Computed properties of HfTaV (P3m1)

HfTaV was derived from HfTaNb (P3m1) by replacing Nb by V.

Structure relaxed by PBEsol in the program VASP. Also run on that structure: the hybrid HSE06 (VASP). Relaxed separately: the machine-learned potential MACE-MPA-0 and r2SCAN (GPAW).

Computing times, on virtual CPUs of a shared Intel Xeon server
Method | k-points | One run
PBEsol (VASP) | 10×10×13 | not given
r2SCAN (GPAW) | 10×10×13 | 3 min on 8 CPUs
HSE06 (VASP) | 8×8×10 | not given
MACE-MPA-0 | n/a | under 1 s on 1 CPU
PBEsol+DMFT (w2dynamics) | 20×14×14 | not given
One run is the wall time to compute the 3-atom cell from scratch, at fixed geometry with those k-points, plus any analysis of its bands, orbitals and charges, which differs between methods. HSE06 (VASP) takes its exact exchange from every second k-point along each axis. DMFT's k-points and times are for primitive cells, which can have fewer atoms, and one run covers its bands and all the iterations of its loop.

The Fermi velocity is from interpolated bands, which at times puts it 10 to 20% too low. HSE06 tends to make a metal's bands too wide and its moments too large, so a GGA is often nearer to measurement. The density of states is a broadened average over interpolated bands, and can be 20% or more from the value at the Fermi level itself. Bulk HfTaV was computed with parallel spins. At its relaxed geometry under PBEsol, the lower of two antiparallel starts ends within 15 meV per magnetic atom, so the true order is left open.

The crystal is trigonal (P3m1). Its primitive cell in extended XYZ format, in Å:
3
Lattice="4.5238 0 0 -2.2619 3.9177 0 0 0 2.935" pbc="T T T"
V 2.262 1.306 1.893
Hf 0 0 2.921
Ta 0 2.612 1.206

Property | Method and value
Formation energy (eV/atom) | PBEsol gives 0.150, MACE-MPA-0 gives 0.140
Spin moment per atom (μB) | PBEsol gives 0.10, HSE06 gives 0.59, r2SCAN gives 0.54
Volume per atom (Å³) | PBEsol gives 17.34, MACE-MPA-0 gives 17.85
Bulk modulus (GPa) | MACE-MPA-0 gives 129
Density of states at E_F (states/eV per atom) | PBEsol gives 1.46, HSE06 gives 0.46, r2SCAN gives 0.81
Mean Fermi velocity (10⁵ m/s) | PBEsol gives 2.5, r2SCAN gives 3.2

It has no band gap in PBEsol. It has none in HSE06 either. Dynamical mean-field theory (PBEsol+DMFT in w2dynamics; U = 4.9 eV and J = 0.64 eV on V d) describes the paramagnet at 600 K. Such results depend on U and J. The paramagnet is a Fermi liquid. It has a mass enhancement of 1.4 and no large unscreened d moment.

At 0 K, MACE-MPA-0 finds it unstable, with imaginary vibration in a supercell of 48 atoms (down to 90i cm⁻¹). In PBEsol it is unstable against its elements.